Relaxed structures from a DFT study of Cu on In's site in InN (P63mc)

They can include metastable forms and reference structures, such as a clean host or a free molecule. Learned potentials proposed many of the starting structures, and made any amorphous part.

A periodic cell (CuIn35N36, charge +2), relaxed in HSE06:
72
Lattice="10.6423 0 0 5.3212 9.2165 0 0 0 11.4437" pbc="T T T"
N 11.055 1.865 0.959
N 10.771 1.937 2.07
N 3.573 2.029 2.083
N 7.11 2.058 2.114
N 5.329 5.114 2.129
N 8.862 5.104 2.114
N 12.444 5.089 2.115
N 7.123 8.184 2.068
N 10.678 8.171 2.127
N 14.232 8.185 2.115
In 5.346 1.008 2.803
In 3.575 4.071 2.828
In 7.089 4.097 2.838
In 12.456 7.147 2.805
In 5.358 7.153 2.821
In 8.889 7.158 2.797
In 2.125 0.819 2.998
In 8.601 0.861 2.956
In 10.647 4.431 2.958
N 5.344 1.013 4.97
N 8.895 1.015 5.026
N 3.575 4.071 4.99
N 7.114 4.089 4.991
N 10.665 4.087 5.025
N 5.361 7.162 4.983
N 8.893 7.162 4.965
N 12.452 7.153 4.969
N 1.819 1.001 5.05
In 3.603 2.05 5.744
In 10.684 2.031 5.706
In 7.093 2.061 5.711
In 5.341 5.114 5.691
In 8.859 5.125 5.711
In 12.477 5.119 5.712
In 7.124 8.148 5.743
In 14.228 8.149 5.708
In 10.675 8.178 5.677
N 10.673 8.168 7.84
N 3.564 2.02 7.895
N 7.105 2.039 7.854
N 10.694 2.015 7.868
N 5.332 5.105 7.856
N 8.874 5.109 7.853
N 12.449 5.107 7.856
N 7.121 8.177 7.891
N 14.216 8.16 7.853
In 8.877 0.994 8.503
In 7.102 4.085 8.55
In 10.664 4.099 8.509
In 1.807 0.992 8.626
In 5.351 0.988 8.55
In 3.569 4.078 8.555
In 5.342 7.146 8.557
In 8.909 7.151 8.555
In 12.439 7.151 8.554
N 5.329 0.994 10.718
N 8.817 0.996 10.661
N 3.55 4.036 10.729
N 7.083 4.098 10.718
N 10.629 4.177 10.667
N 12.467 7.144 10.725
N 5.374 7.19 10.731
N 8.895 7.18 10.72
Cu 10.048 2.398 10.892
In 3.517 1.964 11.334
In 7.15 8.283 11.32
In 7.085 2.05 11.37
In 5.324 5.118 11.404
In 8.851 5.138 11.373
In 12.419 5.085 11.37
In 10.689 8.164 11.391
In 14.231 8.209 11.371

A periodic cell (CuIn35N36, net moment 2 μB), relaxed in HSE06:
72
Lattice="10.6423 0 0 5.3212 9.2165 0 0 0 11.4437" pbc="T T T"
In 7.062 2.092 0.01
In 8.879 5.11 0.001
In 14.208 8.134 0.007
Cu 11.014 2.249 0.095
N 10.675 2.08 2.031
N 3.563 2.052 2.16
N 7.099 2.059 2.164
N 5.324 5.121 2.159
N 8.867 5.129 2.167
N 12.429 5.131 2.166
N 7.1 8.19 2.16
N 10.649 8.195 2.157
N 14.202 8.193 2.163
In 1.771 1.034 2.81
In 8.911 1.052 2.773
In 10.647 4.097 2.821
In 5.326 1.023 2.853
In 3.551 4.097 2.855
In 7.099 4.108 2.858
In 5.334 7.166 2.854
In 8.874 7.174 2.854
In 12.419 7.174 2.855
N 1.777 1.03 4.989
N 5.325 1.026 5.022
N 8.89 1.036 4.967
N 3.552 4.099 5.029
N 7.106 4.108 5.025
N 10.65 4.098 4.999
N 5.336 7.17 5.02
N 8.877 7.172 5.027
N 12.421 7.168 5.024
In 3.546 2.048 5.713
In 7.109 2.052 5.679
In 10.655 2.056 5.697
In 5.327 5.123 5.713
In 8.886 5.123 5.719
In 12.416 5.119 5.72
In 7.105 8.206 5.71
In 10.65 8.196 5.716
In 14.2 8.202 5.678
N 3.528 2.035 7.889
N 7.088 2.046 7.852
N 10.639 2.038 7.866
N 5.317 5.112 7.883
N 8.88 5.107 7.896
N 12.395 5.101 7.898
N 7.093 8.195 7.885
N 10.642 8.187 7.887
N 14.187 8.179 7.851
In 8.87 1.019 8.504
In 1.75 1.02 8.616
In 5.318 1.023 8.563
In 3.541 4.087 8.575
In 7.094 4.089 8.563
In 10.633 4.06 8.631
In 5.318 7.165 8.56
In 8.866 7.162 8.58
In 12.416 7.159 8.566
N 8.668 0.904 10.654
N 5.322 1.027 10.739
N 3.554 4.096 10.744
N 7.097 4.107 10.735
N 5.333 7.161 10.732
N 8.873 7.164 10.749
N 12.418 7.155 10.74
N 1.746 1.03 10.788
N 10.636 4.049 10.813
In 3.539 2.045 11.434
In 5.325 5.121 11.432
In 12.413 5.106 11.442
In 7.094 8.202 11.436
In 10.646 8.192 11.43

A periodic cell (CuIn35N36, charge +2), relaxed in DD-RSH-CAM:
72
Lattice="10.6423 0 0 5.3212 9.2165 0 0 0 11.4437" pbc="T T T"
N 11.063 1.865 0.952
N 10.771 1.97 2.039
N 3.576 2.032 2.09
N 7.107 2.057 2.112
N 5.33 5.112 2.129
N 8.861 5.107 2.112
N 12.448 5.09 2.117
N 7.12 8.18 2.074
N 10.676 8.17 2.126
N 14.234 8.179 2.114
In 5.347 1.006 2.805
In 3.577 4.073 2.832
In 7.091 4.096 2.835
In 12.455 7.147 2.805
In 5.357 7.15 2.824
In 8.891 7.158 2.798
In 2.121 0.821 3
In 8.597 0.856 2.958
In 10.647 4.43 2.959
N 5.346 1.012 4.972
N 8.896 1.015 5.031
N 3.576 4.073 4.994
N 7.116 4.089 4.989
N 10.667 4.09 5.033
N 5.36 7.16 4.986
N 8.896 7.162 4.966
N 12.452 7.155 4.969
N 1.817 1.002 5.059
In 10.681 2.034 5.713
In 3.607 2.052 5.741
In 7.092 2.063 5.713
In 5.345 5.112 5.692
In 8.857 5.127 5.713
In 12.479 5.123 5.713
In 7.125 8.144 5.738
In 14.227 8.147 5.709
In 10.677 8.177 5.678
N 10.671 8.166 7.844
N 3.564 2.019 7.893
N 7.101 2.036 7.855
N 10.684 2.018 7.875
N 5.334 5.101 7.859
N 8.872 5.11 7.855
N 12.452 5.107 7.857
N 7.119 8.173 7.887
N 14.215 8.155 7.854
In 8.871 0.987 8.503
In 10.665 4.105 8.508
In 1.801 0.992 8.601
In 5.347 0.987 8.552
In 3.57 4.076 8.556
In 7.105 4.082 8.552
In 5.342 7.143 8.556
In 12.438 7.149 8.56
In 8.905 7.152 8.557
N 5.326 0.996 10.72
N 8.811 0.981 10.658
N 3.556 4.037 10.73
N 7.089 4.094 10.722
N 10.642 4.19 10.664
N 12.465 7.145 10.73
N 5.376 7.187 10.73
N 8.892 7.181 10.724
Cu 10.024 2.414 10.845
In 3.523 1.971 11.343
In 7.146 8.275 11.328
In 7.088 2.042 11.368
In 5.328 5.118 11.405
In 8.861 5.138 11.371
In 12.426 5.086 11.372
In 10.686 8.165 11.392
In 14.233 8.204 11.37

A periodic cell (CuIn35N36, net moment 2 μB), relaxed in DD-RSH-CAM:
72
Lattice="10.6423 0 0 5.3212 9.2165 0 0 0 11.4437" pbc="T T T"
In 7.051 2.095 0.014
In 14.206 8.126 0.011
Cu 10.995 2.248 0.12
N 10.669 2.067 2.052
N 3.556 2.049 2.16
N 7.098 2.056 2.168
N 5.323 5.12 2.159
N 8.869 5.124 2.165
N 12.425 5.123 2.161
N 7.1 8.189 2.163
N 10.647 8.193 2.157
N 14.199 8.189 2.167
In 1.767 1.03 2.825
In 8.91 1.047 2.786
In 10.645 4.089 2.83
In 5.322 1.021 2.852
In 3.55 4.095 2.852
In 7.1 4.107 2.857
In 5.334 7.165 2.856
In 8.873 7.169 2.853
In 12.416 7.167 2.852
N 1.781 1.028 5.001
N 5.324 1.025 5.02
N 8.886 1.033 4.977
N 3.554 4.099 5.026
N 7.105 4.108 5.024
N 10.651 4.098 5.004
N 5.337 7.169 5.022
N 8.878 7.172 5.027
N 12.42 7.168 5.02
In 3.548 2.049 5.714
In 7.105 2.053 5.677
In 10.656 2.055 5.696
In 5.327 5.123 5.715
In 8.885 5.123 5.717
In 12.418 5.119 5.716
In 7.106 8.204 5.714
In 10.65 8.195 5.715
In 14.199 8.197 5.676
N 7.086 2.048 7.85
N 14.188 8.178 7.848
N 3.532 2.038 7.889
N 10.641 2.042 7.866
N 5.319 5.115 7.885
N 8.879 5.11 7.892
N 12.402 5.105 7.891
N 7.094 8.198 7.888
N 10.641 8.188 7.886
In 8.867 1.018 8.485
In 1.755 1.025 8.615
In 5.319 1.023 8.561
In 3.543 4.09 8.573
In 7.097 4.091 8.562
In 10.637 4.07 8.621
In 5.32 7.167 8.561
In 8.865 7.163 8.58
In 12.417 7.16 8.562
N 8.646 0.893 10.639
N 5.327 1.025 10.736
N 3.557 4.099 10.745
N 7.101 4.109 10.736
N 5.336 7.165 10.735
N 12.419 7.164 10.736
N 1.759 1.038 10.783
N 10.648 4.063 10.793
N 8.87 7.166 10.75
In 3.549 2.046 11.432
In 5.329 5.124 11.43
In 8.887 5.109 11.44
In 12.416 5.117 11.433
In 7.096 8.21 11.438
In 10.645 8.192 11.429
